Relaxed structures: Nb3WCN2

In Nb3WCN2, every Nb atom was replaced by Ti, V or Ta. Each began in the structure of Nb3WCN2, and the atoms and the lattice relaxed within its symmetry.

Nb3WCN2 (Imm2), relaxed in PBEsol (VASP):
{"group": "Imm2", "cell": {"a": 4.348, "b": 4.367, "c": 8.539}, "sites": [["C", "2b", 0, 0.5, 0.7472], ["N", "2a", 0, 0, 0], ["N", "2b", 0, 0.5, 0.2516], ["Nb", "2a", 0, 0, 0.2543], ["Nb", "2a", 0, 0, 0.7463], ["Nb", "2b", 0, 0.5, 0.9976], ["W", "2b", 0, 0.5, 0.503]]}

Ti3WCN2 (Imm2), relaxed in PBEsol (VASP):
{"group": "Imm2", "cell": {"a": 4.208, "b": 4.233, "c": 8.436}, "sites": [["C", "2b", 0, 0.5, 0.7506], ["N", "2a", 0, 0, 0.0003], ["N", "2b", 0, 0.5, 0.2479], ["Ti", "2a", 0, 0, 0.2389], ["Ti", "2a", 0, 0, 0.7609], ["Ti", "2b", 0, 0.5, 0.9995], ["W", "2b", 0, 0.5, 0.5019]]}

V3WCN2 (Imm2), relaxed in PBEsol (VASP):
{"group": "Imm2", "cell": {"a": 4.071, "b": 4.12, "c": 8.178}, "sites": [["C", "2b", 0, 0.5, 0.7456], ["N", "2a", 0, 0, 0.9992], ["N", "2b", 0, 0.5, 0.2561], ["V", "2a", 0, 0, 0.2455], ["V", "2a", 0, 0, 0.7522], ["V", "2b", 0, 0.5, 0.5022], ["W", "2b", 0, 0.5, 0.9991]]}

Ta3WCN2 (Imm2), relaxed in PBEsol (VASP):
{"group": "Imm2", "cell": {"a": 4.357, "b": 4.357, "c": 8.529}, "sites": [["C", "2b", 0, 0.5, 0.7521], ["N", "2a", 0, 0, 0.9995], ["N", "2b", 0, 0.5, 0.2502], ["Ta", "2a", 0, 0, 0.2568], ["Ta", "2a", 0, 0, 0.7416], ["Ta", "2b", 0, 0.5, 0.5032], ["W", "2b", 0, 0.5, 0.9966]]}

V3WCN2 (Imm2), held on the lattice of Nb3WCN2, relaxed in r2SCAN (VASP):
{"group": "Imm2", "cell": {"a": 4.382, "b": 4.4, "c": 8.568}, "sites": [["C", "2b", 0, 0.5, 0.7526], ["N", "2a", 0, 0, 0.0001], ["N", "2b", 0, 0.5, 0.2474], ["V", "2a", 0, 0, 0.2359], ["V", "2a", 0, 0, 0.7641], ["V", "2b", 0, 0.5, 0.9948], ["W", "2b", 0, 0.5, 0.5051]]}

V3WCN2 (Imm2), held on the lattice of Nb3WCN2, relaxed in PBEsol (VASP):
{"group": "Imm2", "cell": {"a": 4.348, "b": 4.367, "c": 8.539}, "sites": [["C", "2b", 0, 0.5, 0.7527], ["N", "2a", 0, 0, 0.0002], ["N", "2b", 0, 0.5, 0.2471], ["V", "2a", 0, 0, 0.2344], ["V", "2a", 0, 0, 0.7658], ["V", "2b", 0, 0.5, 0.9964], ["W", "2b", 0, 0.5, 0.5035]]}
